Relaxed structures: Cs3ReO4

In Cs3ReO4, every Cs atom was replaced by Li, Na or Rb. Each began in the structure of Cs3ReO4, and the atoms and the lattice relaxed within its symmetry.

Cs3ReO4 (I-42m), relaxed in r2SCAN (our DFT code):
{"group": "I-42m", "cell": {"a": 6.767, "c": 8.397}, "sites": [["Cs", "2a", 0, 0, 0], ["Cs", "4d", 0, 0.5, 0.25], ["O", "8i", 0.1847, 0.1847, 0.4488], ["Re", "2b", 0, 0, 0.5]]}

Cs3ReO4 (I-42m), relaxed in PBEsol (VASP):
{"group": "I-42m", "cell": {"a": 6.713, "c": 8.297}, "sites": [["Cs", "2a", 0, 0, 0], ["Cs", "4d", 0, 0.5, 0.25], ["O", "8i", 0.1878, 0.1878, 0.4488], ["Re", "2b", 0, 0, 0.5]]}

Cs3ReO4 (I-42m), relaxed in LDA (our DFT code):
{"group": "I-42m", "cell": {"a": 6.605, "c": 8.027}, "sites": [["Cs", "2a", 0, 0, 0], ["Cs", "4d", 0, 0.5, 0.25], ["O", "8i", 0.1886, 0.1886, 0.4489], ["Re", "2b", 0, 0, 0.5]]}

Cs3ReO4 (I-42m), relaxed in r2SCAN+D3(BJ) (our DFT code):
{"group": "I-42m", "cell": {"a": 6.753, "c": 8.262}, "sites": [["Cs", "2a", 0, 0, 0], ["Cs", "4d", 0, 0.5, 0.25], ["O", "8i", 0.1853, 0.1853, 0.4492], ["Re", "2b", 0, 0, 0.5]]}

Na3ReO4 (I-42m), relaxed in PBEsol (VASP):
{"group": "I-42m", "cell": {"a": 5.67, "c": 7.074}, "sites": [["Na", "2a", 0, 0, 0], ["Na", "4d", 0, 0.5, 0.25], ["O", "8i", 0.2198, 0.2198, 0.4314], ["Re", "2b", 0, 0, 0.5]]}

Na3ReO4 (I-42m), relaxed in LDA (our DFT code):
{"group": "I-42m", "cell": {"a": 5.56, "c": 6.876}, "sites": [["Na", "2a", 0, 0, 0], ["Na", "4d", 0, 0.5, 0.25], ["O", "8i", 0.2212, 0.2212, 0.4306], ["Re", "2b", 0, 0, 0.5]]}

Na3ReO4 (I-42m), relaxed in r2SCAN+D3(BJ) (our DFT code):
{"group": "I-42m", "cell": {"a": 5.627, "c": 6.896}, "sites": [["Na", "2a", 0, 0, 0], ["Na", "4d", 0, 0.5, 0.25], ["O", "8i", 0.2199, 0.2199, 0.4311], ["Re", "2b", 0, 0, 0.5]]}

Rb3ReO4 (I-42m), held on the lattice of Cs3ReO4, relaxed in r2SCAN (our DFT code):
{"group": "I-42m", "cell": {"a": 6.767, "c": 8.394}, "sites": [["O", "8i", 0.1845, 0.1845, 0.4447], ["Rb", "2a", 0, 0, 0], ["Rb", "4d", 0, 0.5, 0.25], ["Re", "2b", 0, 0, 0.5]]}

Rb3ReO4 (I-42m), held on the lattice of Cs3ReO4, relaxed in PBEsol (VASP):
{"group": "I-42m", "cell": {"a": 6.713, "c": 8.299}, "sites": [["O", "8i", 0.1875, 0.1875, 0.4444], ["Rb", "2a", 0, 0, 0], ["Rb", "4d", 0, 0.5, 0.25], ["Re", "2b", 0, 0, 0.5]]}

Rb3ReO4 (I-42m), held on the lattice of Cs3ReO4, relaxed in LDA (our DFT code):
{"group": "I-42m", "cell": {"a": 6.605, "c": 8.026}, "sites": [["O", "8i", 0.1883, 0.1883, 0.4441], ["Rb", "2a", 0, 0, 0], ["Rb", "4d", 0, 0.5, 0.25], ["Re", "2b", 0, 0, 0.5]]}

Rb3ReO4 (I-42m), held on the lattice of Cs3ReO4, relaxed in r2SCAN+D3(BJ) (our DFT code):
{"group": "I-42m", "cell": {"a": 6.753, "c": 8.26}, "sites": [["O", "8i", 0.185, 0.185, 0.4448], ["Rb", "2a", 0, 0, 0], ["Rb", "4d", 0, 0.5, 0.25], ["Re", "2b", 0, 0, 0.5]]}
